Relaxed structures: Cs2TeI4

Films of Cs2TeI4 with (101) faces were cut to different thicknesses. Each has the bulk's composition, and bare surfaces. Indices refer to the conventional cell of the ordered crystal (I4/mmm). The in-plane lattice was held at the bulk's, and all atoms relaxed.

Cs2TeI4 (I4/mmm), relaxed in r2SCAN+D3(BJ)-ATM:
{"group": "I4/mmm", "cell": {"a": 8.527, "c": 10.01}, "sites": [["Cs", "4d", 0, 0.5, 0.25], ["I", "8h", 0.2482, 0.2482, 0], ["Te", "2a", 0, 0, 0]]}

The (101) surface of Cs2TeI4 (I4/mmm), 6.4 Å film, relaxed in HSE06:
7
Lattice="8.0182 0.0153 0 -3.3254 7.2961 0 0 0 16.2202" pbc="T T F"
I 3.271 0.561 6.43
I 5.545 4.104 6.43
Cs 7.247 0.51 6.706
Te 3.345 3.015 8.11
Cs -0.557 5.519 9.515
I 1.145 1.925 9.791
I 3.419 5.469 9.791

The (101) surface of Cs2TeI4 (I4/mmm), 6.4 Å film, relaxed in PBEsol:
7
Lattice="7.7741 -0.0005 0 -3.2381 7.0676 0 0 0 16.2202" pbc="T T F"
I 3.139 0.478 6.416
I 5.409 4.015 6.416
Cs 7.004 0.494 6.736
Te 3.238 2.911 8.11
Cs -0.529 5.329 9.484
I 1.066 1.808 9.805
I 3.336 5.345 9.805

The (101) surface of Cs2TeI4 (I4/mmm), 6.4 Å film, relaxed in r2SCAN:
7
Lattice="7.9402 0.0253 0 -3.2839 7.2293 0 0 0 16.2202" pbc="T T F"
I 3.228 0.528 6.407
I 5.521 4.1 6.407
Cs 7.169 0.52 6.694
Te 3.316 2.993 8.11
Cs -0.537 5.466 9.526
I 1.112 1.886 9.814
I 3.405 5.458 9.814

The (101) surface of Cs2TeI4 (I4/mmm), 6.4 Å film, relaxed in r2SCAN+D3(BJ)-ATM:
7
Lattice="7.8358 0.0363 0 -3.2304 7.139 0 0 0 16.2202" pbc="T T F"
I 3.189 0.502 6.404
I 5.477 4.067 6.404
Cs 7.08 0.521 6.674
Te 3.277 2.962 8.11
Cs -0.526 5.403 9.546
I 1.077 1.858 9.816
I 3.365 5.422 9.816

The (101) surface of Cs2TeI4 (I4/mmm), 12.9 Å film, relaxed in HSE06:
14
Lattice="8.0182 0.0153 0 -3.3254 7.2961 0 0 0 22.6606" pbc="T T F"
I 3.279 0.539 6.338
I 5.569 4.106 6.338
Cs 7.245 0.511 6.583
Te 3.358 3.007 7.955
I 1.113 1.964 9.644
I 3.371 5.481 9.644
Cs -0.641 5.573 9.625
I -1.354 3.548 13.017
Cs 2.658 3.456 13.035
I 0.904 7.065 13.017
Te -1.341 6.022 14.706
Cs 6.115 1.237 16.078
I 2.063 1.194 16.323
I 4.467 4.939 16.323

The (101) surface of Cs2TeI4 (I4/mmm), 12.9 Å film, relaxed in PBEsol:
14
Lattice="7.7741 -0.0005 0 -3.2381 7.0676 0 0 0 22.6606" pbc="T T F"
I 3.132 0.461 6.428
I 5.422 4.028 6.428
Cs 6.99 0.503 6.702
Te 3.234 2.913 8.065
Cs -0.627 5.391 9.649
I 1.015 1.864 9.76
I 3.264 5.368 9.76
I -1.325 3.366 12.901
I 0.924 6.87 12.901
Cs 2.565 3.343 13.012
Te -1.296 5.821 14.596
Cs 5.961 1.163 15.958
I 2.044 1.206 16.232
I 4.291 4.706 16.232

The (101) surface of Cs2TeI4 (I4/mmm), 12.9 Å film, relaxed in r2SCAN:
14
Lattice="7.9402 0.0253 0 -3.2839 7.2293 0 0 0 22.6606" pbc="T T F"
I 3.237 0.506 6.347
I 5.545 4.101 6.347
Cs 7.169 0.52 6.6
Te 3.331 2.983 7.996
Cs -0.618 5.518 9.619
I 1.079 1.925 9.7
I 3.356 5.472 9.7
Cs 2.626 3.436 13.042
I -1.347 3.482 12.961
I 0.93 7.029 12.961
Te -1.323 5.97 14.665
Cs 6.063 1.23 16.061
I 2.056 1.219 16.314
I 4.404 4.878 16.314

The (101) surface of Cs2TeI4 (I4/mmm), 12.9 Å film, relaxed in r2SCAN+D3(BJ)-ATM:
14
Lattice="7.8358 0.0363 0 -3.2304 7.139 0 0 0 22.6606" pbc="T T F"
I 3.219 0.474 6.384
I 5.515 4.052 6.384
Cs 7.102 0.507 6.617
Te 3.309 2.942 8.046
Cs -0.582 5.439 9.628
I 1.06 1.879 9.739
I 3.339 5.43 9.739
I -1.344 3.421 12.921
I 0.936 6.972 12.921
Cs 2.577 3.412 13.033
Te -1.314 5.909 14.615
Cs 5.96 1.241 16.043
I 2.007 1.238 16.277
I 4.316 4.835 16.277

The (101) surface of Cs2TeI4 (I4/mmm), 19.3 Å film, relaxed in HSE06:
21
Lattice="8.0182 0.0153 0 -3.3254 7.2961 0 0 0 29.101" pbc="T T F"
I 3.341 0.501 6.252
I 5.628 4.065 6.252
Cs 7.305 0.473 6.479
Te 3.41 2.973 7.86
I 1.155 1.936 9.541
Cs -0.602 5.548 9.543
I 3.413 5.455 9.541
Cs 2.68 3.442 12.917
I -1.328 3.521 12.935
I 0.939 7.052 12.935
Te -1.328 6.014 14.55
I 1.997 1.211 16.166
Cs 6.008 1.306 16.184
I 4.423 4.991 16.166
I -0.486 2.796 19.56
Cs -2.054 6.48 19.558
I 1.949 6.589 19.56
Te 5.278 1.774 21.241
Cs 1.382 4.274 22.622
I 3.059 0.682 22.849
I 5.347 4.246 22.849

The (101) surface of Cs2TeI4 (I4/mmm), 19.3 Å film, relaxed in PBEsol:
21
Lattice="7.7741 -0.0005 0 -3.2381 7.0676 0 0 0 29.101" pbc="T T F"
I 3.162 0.441 6.439
I 5.452 4.008 6.439
Cs 7.02 0.484 6.689
Te 3.254 2.9 8.065
I 1.024 1.857 9.75
Cs -0.617 5.385 9.667
I 3.274 5.363 9.75
I -1.32 3.348 12.916
I 0.943 6.873 12.916
Cs 2.566 3.342 12.986
Te -1.299 5.823 14.55
Cs 5.848 1.236 16.115
I 1.96 1.231 16.185
I 4.233 4.773 16.185
I -0.384 2.721 19.351
Cs -1.981 6.261 19.434
I 1.902 6.283 19.351
Te 5.16 1.678 21.036
Cs 1.394 4.094 22.412
I 2.962 0.57 22.662
I 5.252 4.137 22.662

The (101) surface of Cs2TeI4 (I4/mmm), 19.3 Å film, relaxed in r2SCAN:
21
Lattice="7.9402 0.0253 0 -3.2839 7.2293 0 0 0 29.101" pbc="T T F"
I 3.278 0.482 6.298
I 5.583 4.074 6.298
Cs 7.209 0.494 6.528
Te 3.36 2.965 7.937
I 1.096 1.913 9.628
Cs -0.601 5.507 9.574
I 3.374 5.461 9.628
I -1.324 3.457 12.909
I 0.962 7.019 12.909
Cs 2.643 3.425 12.95
Te -1.308 5.961 14.55
I 1.993 1.235 16.192
Cs 5.966 1.292 16.151
I 4.363 4.928 16.192
I -0.427 2.78 19.473
Cs -2.014 6.414 19.527
I 1.951 6.486 19.473
Te 5.249 1.752 21.164
Cs 1.4 4.223 22.573
I 3.026 0.643 22.803
I 5.331 4.236 22.803

The (101) surface of Cs2TeI4 (I4/mmm), 19.3 Å film, relaxed in r2SCAN+D3(BJ)-ATM:
21
Lattice="7.8358 0.0363 0 -3.2304 7.139 0 0 0 29.101" pbc="T T F"
I 3.237 0.458 6.349
I 5.538 4.041 6.349
Cs 7.12 0.496 6.569
Te 3.326 2.931 8.003
Cs -0.571 5.432 9.609
I 1.071 1.871 9.693
I 3.35 5.422 9.693
I -1.312 3.393 12.901
I 0.974 6.955 12.901
Cs 2.603 3.395 12.974
Te -1.282 5.888 14.55
Cs 5.9 1.279 16.127
I 1.979 1.245 16.2
I 4.298 4.858 16.2
I -0.405 2.767 19.408
I 1.922 6.391 19.408
Cs -1.992 6.344 19.492
Te 5.176 1.743 21.098
Cs 1.382 4.178 22.532
I 2.965 0.633 22.752
I 5.265 4.216 22.752
